Crystal record: FeCoW2O8 (P2)

The starting structure is that of FeWO4 (P2/c), with half of the Fe replaced by Co in one ordered arrangement.

How was it computed?
VASP relaxed the cell in PBE, with PBE PAW potentials (O, Fe, Co, W_sv), a 520 eV cutoff, Gaussian smearing of 0.1 eV. A copy was also relaxed with the machine-learned potential MACE-MPA-0.

Computing times, on virtual CPUs of a shared server
Method | k-points | One run
PBE (VASP) | 7×6×7 | 3.7 min on 12 CPUs
MACE-MPA-0 | n/a | under 1 s on 1 CPU
One run is the wall time to compute the 12-atom cell from scratch, at fixed geometry with those k-points, plus any analysis of its bands, orbitals and charges, which differs between methods.

The density of states is a broadened average over interpolated bands, and can be 20% or more from the value at the Fermi level itself. PBE often misses the gap of magnetic compounds like this one. The spins were started parallel, and another order may lie lower.

Where are the atoms?
{"space_group": "P2 (No. 3)", "abc_angstrom": [4.701, 5.737, 4.97], "angles": [90, 90.22, 90], "sites": [["O", "2e", 0.245, 0.6266, 0.651], ["O", "2e", 0.2414, 0.3723, 0.1518], ["O", "2e", 0.2833, 0.1101, 0.6789], ["O", "2e", 0.2787, 0.8858, 0.1764], ["Fe", "1a", 0, 0.6518, 0], ["Co", "1b", 0, 0.3558, 0.5], ["W", "1d", 0.5, 0.8282, 0.5], ["W", "1c", 0.5, 0.1746, 0]]}

What is known of its stability?
At 0 K, MACE-MPA-0 finds no imaginary vibration in a supercell of 48 atoms.

What does the calculation predict?
Formation energy (eV/atom): PBE gives −1.736
Spin moment per atom (μB): PBE gives 0.58
Volume per atom (Å³): PBE gives 11.17, MACE-MPA-0 gives 11.87
Bulk modulus (GPa): MACE-MPA-0 gives 135
Density of states within 0.4 eV of E_F (states/eV per atom): PBE gives 0.47

It has no band gap in PBE, and the states at the Fermi level are mainly Co d and Fe d.